Relaxed structures: NiZnSb

Films of NiZnSb with (110) faces were cut to different thicknesses. Each has the bulk's composition, and bare surfaces. Indices refer to the conventional cell of the ordered crystal (F-43m). The in-plane lattice was held at the bulk's, and all atoms relaxed.

The (110) surface of NiZnSb (F-43m), 4.1 Å film, relaxed in PBEsol (Quantum ESPRESSO):
6
Lattice="4.1407 0 0 0 5.8559 0 0 0 15.0675" pbc="T T F"
Sb 0 1.543 6.34
Ni 2.07 2.986 6.685
Zn 0 4.256 6.735
Zn 2.07 1.328 8.333
Ni 0 0.058 8.382
Sb 2.07 4.47 8.728

The (110) surface of NiZnSb (F-43m), 6.2 Å film, relaxed in PBEsol (Quantum ESPRESSO):
9
Lattice="4.1407 0 0 0 5.8559 0 0 0 17.1351" pbc="T T F"
Sb 0 1.466 6.382
Ni 2.07 2.884 6.585
Zn 0 4.339 6.602
Ni 0 0.111 8.568
Zn 2.07 1.474 8.568
Sb 2.07 4.46 8.568
Zn 0 4.339 10.533
Ni 2.07 2.884 10.55
Sb 0 1.466 10.753

The (110) surface of NiZnSb (F-43m), 8.3 Å film, relaxed in PBEsol (Quantum ESPRESSO):
12
Lattice="4.1407 0 0 0 5.8559 0 0 0 19.2026" pbc="T T F"
Sb 0 1.453 6.347
Ni 2.07 2.873 6.646
Zn 0 4.28 6.67
Ni 0 0.091 8.542
Zn 2.07 1.481 8.588
Sb 2.07 4.462 8.569
Sb 0 1.534 10.634
Zn 0 4.409 10.614
Ni 2.07 3.019 10.661
Zn 2.07 1.352 12.532
Ni 0 5.801 12.556
Sb 2.07 4.381 12.856

The (110) surface of NiZnSb (F-43m), 10.3 Å film, relaxed in PBEsol (Quantum ESPRESSO):
15
Lattice="4.1407 0 0 0 5.8559 0 0 0 21.2701" pbc="T T F"
Sb 0 1.45 6.386
Ni 2.07 2.867 6.608
Zn 0 4.281 6.64
Ni 0 0.065 8.557
Zn 2.07 1.47 8.57
Sb 2.07 4.438 8.569
Sb 0 1.522 10.635
Ni 2.07 2.97 10.635
Zn 0 4.429 10.635
Ni 0 0.065 12.713
Zn 2.07 1.47 12.7
Sb 2.07 4.438 12.701
Zn 0 4.281 14.63
Ni 2.07 2.867 14.662
Sb 0 1.45 14.884
